Crystal record: W4Si3Ge5 (Imm2)

W4Si3Ge5 was derived from WSi2 (I4/mmm) by replacing 62.5% of the Si by Ge in an ordered pattern.

Structure relaxed by r2SCAN in a DFT program. Relaxed separately: the hybrid HSE06 and PBEsol.

Computing times, on virtual CPUs of a shared AMD EPYC server
Method | k-points | One run
r2SCAN | 7×7×7 | 2.2 min on 1 CPU
PBEsol | 7×7×7 | 3.1 min on 1 CPU
r2SCAN+SOC | 7×7×7 | 2 min on 4 CPUs
HSE06 | 7×7×7 | 88 s on 12 CPUs
One run is the wall time to compute the 12-atom cell from scratch, at fixed geometry with those k-points, plus any analysis of its bands, orbitals and charges, which differs between methods.

HSE06 tends to make a metal's bands too wide and its moments too large, so a GGA is often nearer to measurement. The density of states is a broadened average over interpolated bands, and can be 20% or more from the value at the Fermi level itself.

data_W4Si3Ge5
_symmetry_space_group_name_H-M 'Imm2'
_symmetry_Int_Tables_number 44
_cell_length_a 4.643
_cell_length_b 9.287
_cell_length_c 8.036
_cell_angle_alpha 90
_cell_angle_beta 90
_cell_angle_gamma 90
loop_
_atom_site_label
_atom_site_fract_x
_atom_site_fract_y
_atom_site_fract_z
Ge1 0 0.5 0.3362
Si1 0 0.2503 0.8393
Si2 0 0 0.3386
Ge2 0 0.2474 0.164
Ge3 0 0 0.6625
Ge4 0.5 0 0.1665
W1 0 0 0.9991
W2 0 0.2477 0.4984
W3 0.5 0 0.4939

Formation energy (eV/atom): r2SCAN gives −0.012, HSE06 gives −0.083, PBEsol gives −0.165
Volume per atom (Å³): r2SCAN gives 14.44, HSE06 gives 14.34, PBEsol gives 14.32
Bulk modulus (GPa): PBEsol gives 206
Density of states within 0.4 eV of E_F (states/eV per atom): r2SCAN gives 0.17, HSE06 gives 0.11, PBEsol gives 0.22
Shear modulus (GPa): PBEsol gives 167
Debye temperature from elasticity (K): PBEsol gives 516

It has no band gap in r2SCAN, and the states at the Fermi level are mainly W d. It has none in HSE06 either.

At 0 K, r2SCAN finds no imaginary vibration at the zone centre. Its r2SCAN energy of mixing from WSi2 and WGe2 in the I4/mmm structure is +25 meV/atom.